Computed properties of WSn2S5Te (P3m1)

This crystal was modelled from WMo2S5Te (P3m1; itself made from MoS2 by substitution) by replacing Mo by Ta, then replacing Ta by Sn.

How was it computed?
We optimised the atoms and lattice with plane-wave r2SCAN+D3(BJ) in our DFT code, keeping the symmetry. For comparison we relaxed it with the hybrid HSE06+D3(BJ) (our DFT code) and rVV10 (our DFT code).

Computing times, on virtual CPUs of a shared AMD EPYC server
Method | k-points | One run
r2SCAN+D3(BJ) (our DFT code) | 11×11×2 | 82 s on 1 CPU
rVV10 (our DFT code) | 11×11×2 | 50 s on 1 CPU
r2SCAN+D3(BJ)+SOC (VASP) | 11×11×2 | not given
HSE06+D3(BJ) (our DFT code) | 10×10×2 | 2.1 min on 6 CPUs
sX-LDA (VASP) | 6×6×1 | not given
One run is the wall time to compute the 9-atom cell from scratch, at fixed geometry with those k-points, plus any analysis of its bands, orbitals and charges, which differs between methods.

A machine-learned potential finds that this structure, once disturbed, distorts and gains at least 72 meV per atom. The formation energy's elemental references include the S8 molecule. HSE06+D3(BJ) (our DFT code): In tests on layered crystals, this functional made a layer's own lattice about 1% too small, and put the layers about 3% too close. HSE06+D3(BJ) tends to make a metal's bands too wide and its moments too large, so a GGA is often nearer to measurement. The density of states is a broadened average over interpolated bands, and can be 20% or more from the value at the Fermi level itself.

What does the calculation predict?
Formation energy (eV/atom): r2SCAN+D3(BJ) gives −0.350, HSE06+D3(BJ) gives −0.365, rVV10 gives −0.312
Volume per atom (Å³): r2SCAN+D3(BJ) gives 21.86, HSE06+D3(BJ) gives 20.41, rVV10 gives 22.73
Density of states at E_F (states/eV per atom): r2SCAN+D3(BJ) gives 0.18, HSE06+D3(BJ) gives 0.13, rVV10 gives 0.23
Highest phonon at Γ (cm⁻¹): r2SCAN+D3(BJ) gives 410, rVV10 gives 384

It has no band gap in r2SCAN+D3(BJ), and the states at the Fermi level are mainly Te p and S p. It has none in HSE06+D3(BJ) either.

What is known of its stability?
At 0 K, r2SCAN+D3(BJ) finds a vibration that is very soft or unstable.

Where are the atoms?
The crystal is trigonal (P3m1). Its primitive cell in extended XYZ format, in Å:
9
Lattice="-1.7108 -2.9632 0 3.4216 0 0 0 0 19.4025" pbc="T T T"
S 0 0 15.013
S 0 -1.975 18.034
S 0 -1.975 1.599
S 1.711 -0.988 4.586
S 1.711 -0.988 7.839
Sn 0 -1.975 6.201
Sn 1.711 -0.988 13.439
Te 0 0 10.822
W 0 0 0.116